Relaxed structures: Sn

The amount of Nb in Sn was varied, by putting it in place of one Sn atom in cells of 32, 16 and 8 atoms. In each cell the atoms and the lattice relaxed.

Sn (Fd-3m), relaxed in WC (Quantum ESPRESSO):
{"group": "Fd-3m", "origin": 2, "cell": {"a": 6.552}, "sites": [["Sn", "8a", 0.125, 0.125, 0.125]]}

Sn (Fd-3m), relaxed in vdW-DF3-opt1 (Quantum ESPRESSO):
{"group": "Fd-3m", "origin": 2, "cell": {"a": 6.575}, "sites": [["Sn", "8a", 0.125, 0.125, 0.125]]}

Nb substituting for Sn in Sn (Fd-3m), 3.12% Nb, relaxed in r2SCAN (our DFT code):
{"group": "I-43m", "cell": {"a": 13.118}, "sites": [["Nb", "2a", 0, 0, 0], ["Sn", "6b", 0, 0, 0.5], ["Sn", "8c", 0.1215, 0.1215, 0.1215], ["Sn", "24g", 0.0013, 0.2498, 0.2498], ["Sn", "24g", 0.1247, 0.1247, 0.6259]]}

Nb substituting for Sn in Sn (Fd-3m), 3.12% Nb, relaxed in PBEsol (our DFT code):
{"group": "I-43m", "cell": {"a": 13.057}, "sites": [["Nb", "2a", 0, 0, 0], ["Sn", "6b", 0, 0, 0.5], ["Sn", "8c", 0.1207, 0.1207, 0.1207], ["Sn", "24g", 0.0018, 0.2498, 0.2498], ["Sn", "24g", 0.1247, 0.1247, 0.6262]]}

Nb substituting for Sn in Sn (Fd-3m), 3.12% Nb, relaxed in vdW-DF3-opt1 (Quantum ESPRESSO):
{"group": "I-43m", "cell": {"a": 13.121}, "sites": [["Nb", "2a", 0, 0, 0], ["Sn", "6b", 0, 0, 0.5], ["Sn", "8c", 0.1204, 0.1204, 0.1204], ["Sn", "24g", 0.002, 0.2497, 0.2497], ["Sn", "24g", 0.1247, 0.1247, 0.6263]]}

Nb substituting for Sn in Sn (Fd-3m), 3.12% Nb, relaxed in HSE06 (our DFT code):
{"group": "I-43m", "cell": {"a": 13.096}, "sites": [["Nb", "2a", 0, 0, 0], ["Sn", "6b", 0, 0, 0.5], ["Sn", "8c", 0.1216, 0.1216, 0.1216], ["Sn", "24g", 0.001, 0.2498, 0.2498], ["Sn", "24g", 0.1248, 0.1248, 0.6257]]}

Nb substituting for Sn in Sn (Fd-3m), 3.12% Nb, relaxed in optB88-vdW (CP2K):
{"group": "I-43m", "cell": {"a": 13.36}, "sites": [["Nb", "2a", 0, 0, 0], ["Sn", "6b", 0, 0, 0.5], ["Sn", "8c", 0.1201, 0.1201, 0.1201], ["Sn", "24g", 0.0016, 0.2497, 0.2497], ["Sn", "24g", 0.1248, 0.1248, 0.6261]]}

Nb substituting for Sn in Sn (Fd-3m), 6.25% Nb, relaxed in r2SCAN (our DFT code):
{"group": "F-43m", "cell": {"a": 13.093}, "sites": [["Nb", "4d", 0.25, 0.25, 0.75], ["Sn", "4c", 0.25, 0.25, 0.25], ["Sn", "16e", 0.1251, 0.1251, 0.3749], ["Sn", "16e", 0.1281, 0.1281, 0.8719], ["Sn", "24f", 0, 0, 0.2495]]}

Nb substituting for Sn in Sn (Fd-3m), 6.25% Nb, relaxed in PBEsol (our DFT code):
{"group": "F-43m", "cell": {"a": 13.026}, "sites": [["Nb", "4d", 0.25, 0.25, 0.75], ["Sn", "4c", 0.25, 0.25, 0.25], ["Sn", "16e", 0.125, 0.125, 0.375], ["Sn", "16e", 0.1287, 0.1287, 0.8713], ["Sn", "24f", 0, 0, 0.2493]]}

Nb substituting for Sn in Sn (Fd-3m), 6.25% Nb, relaxed in vdW-DF3-opt1 (Quantum ESPRESSO):
{"group": "F-43m", "cell": {"a": 13.088}, "sites": [["Nb", "4d", 0.25, 0.25, 0.75], ["Sn", "4c", 0.25, 0.25, 0.25], ["Sn", "16e", 0.125, 0.125, 0.375], ["Sn", "16e", 0.129, 0.129, 0.871], ["Sn", "24f", 0, 0, 0.2491]]}

Nb substituting for Sn in Sn (Fd-3m), 6.25% Nb, relaxed in HSE06 (our DFT code):
{"group": "F-43m", "cell": {"a": 13.069}, "sites": [["Nb", "4d", 0.25, 0.25, 0.75], ["Sn", "4c", 0.25, 0.25, 0.25], ["Sn", "16e", 0.1251, 0.1251, 0.3749], ["Sn", "16e", 0.128, 0.128, 0.872], ["Sn", "24f", 0, 0, 0.2499]]}

Nb substituting for Sn in Sn (Fd-3m), 6.25% Nb, relaxed in optB88-vdW (CP2K):
{"group": "F-43m", "cell": {"a": 13.326}, "sites": [["Nb", "4d", 0.25, 0.25, 0.75], ["Sn", "4c", 0.25, 0.25, 0.25], ["Sn", "16e", 0.125, 0.125, 0.375], ["Sn", "16e", 0.1292, 0.1292, 0.8708], ["Sn", "24f", 0, 0, 0.2495]]}

Nb substituting for Sn in Sn (Fd-3m), 12.5% Nb, relaxed in r2SCAN (our DFT code):
{"group": "P-43m", "cell": {"a": 6.529}, "sites": [["Nb", "1b", 0.5, 0.5, 0.5], ["Sn", "3d", 0, 0, 0.5], ["Sn", "4e", 0.2566, 0.2566, 0.7434]]}

Nb substituting for Sn in Sn (Fd-3m), 12.5% Nb, relaxed in PBEsol (our DFT code):
{"group": "P-43m", "cell": {"a": 6.489}, "sites": [["Nb", "1b", 0.5, 0.5, 0.5], ["Sn", "3d", 0, 0, 0.5], ["Sn", "4e", 0.2575, 0.2575, 0.7425]]}

Nb substituting for Sn in Sn (Fd-3m), 12.5% Nb, relaxed in WC (Quantum ESPRESSO):
{"group": "P-43m", "cell": {"a": 6.499}, "sites": [["Nb", "1b", 0.5, 0.5, 0.5], ["Sn", "3d", 0, 0, 0.5], ["Sn", "4e", 0.2576, 0.2576, 0.7424]]}

Nb substituting for Sn in Sn (Fd-3m), 12.5% Nb, relaxed in vdW-DF3-opt1 (Quantum ESPRESSO):
{"group": "P-43m", "cell": {"a": 6.518}, "sites": [["Nb", "1b", 0.5, 0.5, 0.5], ["Sn", "3d", 0, 0, 0.5], ["Sn", "4e", 0.258, 0.258, 0.742]]}

Nb substituting for Sn in Sn (Fd-3m), 12.5% Nb, relaxed in HSEsol (our DFT code):
{"group": "P-43m", "cell": {"a": 6.451}, "sites": [["Nb", "1b", 0.5, 0.5, 0.5], ["Sn", "3d", 0, 0, 0.5], ["Sn", "4e", 0.2564, 0.2564, 0.7436]]}

Nb substituting for Sn in Sn (Fd-3m), 12.5% Nb, relaxed in HSE06 (our DFT code):
{"group": "P-43m", "cell": {"a": 6.516}, "sites": [["Nb", "1b", 0.5, 0.5, 0.5], ["Sn", "3d", 0, 0, 0.5], ["Sn", "4e", 0.2565, 0.2565, 0.7435]]}

Nb substituting for Sn in Sn (Fd-3m), 12.5% Nb, relaxed in optB88-vdW (CP2K):
{"group": "P-43m", "cell": {"a": 6.637}, "sites": [["Nb", "1b", 0.5, 0.5, 0.5], ["Sn", "3d", 0, 0, 0.5], ["Sn", "4e", 0.2585, 0.2585, 0.7415]]}
